Relaxed structures: CaAl2PbSi

Superlattices of CaAl2PbSi and BaAl2PbSi were built with (0001) interfaces. Each has n planes of Ca and then n of Ba, and n was varied. Indices refer to the conventional cell of the ordered crystal (P3m1). Each stands free: its atoms and lattice relaxed, so the two kinds of layer share one in-plane lattice. The two pure crystals are given unstrained, in the same structure.

BaCaAl4Pb2Si2 (P3m1), 2 + 2 superlattice, relaxed in PBE (VASP):
{"group": "P3m1", "cell": {"a": 4.397, "c": 31.349}, "sites": [["Al", "1a", 0, 0, 0.0905], ["Al", "1a", 0, 0, 0.3535], ["Al", "1a", 0, 0, 0.5907], ["Al", "1a", 0, 0, 0.8278], ["Al", "1c", "2/3", "1/3", 0.1495], ["Al", "1c", "2/3", "1/3", 0.4125], ["Al", "1c", "2/3", "1/3", 0.6491], ["Al", "1c", "2/3", "1/3", 0.8862], ["Ba", "1b", "1/3", "2/3", 0.0008], ["Ba", "1b", "1/3", "2/3", 0.2642], ["Ca", "1b", "1/3", "2/3", 0.5131], ["Ca", "1b", "1/3", "2/3", 0.7496], ["Pb", "1a", 0, 0, 0.1845], ["Pb", "1a", 0, 0, 0.4477], ["Pb", "1a", 0, 0, 0.6845], ["Pb", "1a", 0, 0, 0.9214], ["Si", "1c", "2/3", "1/3", 0.0688], ["Si", "1c", "2/3", "1/3", 0.3319], ["Si", "1c", "2/3", "1/3", 0.5684], ["Si", "1c", "2/3", "1/3", 0.8054]]}
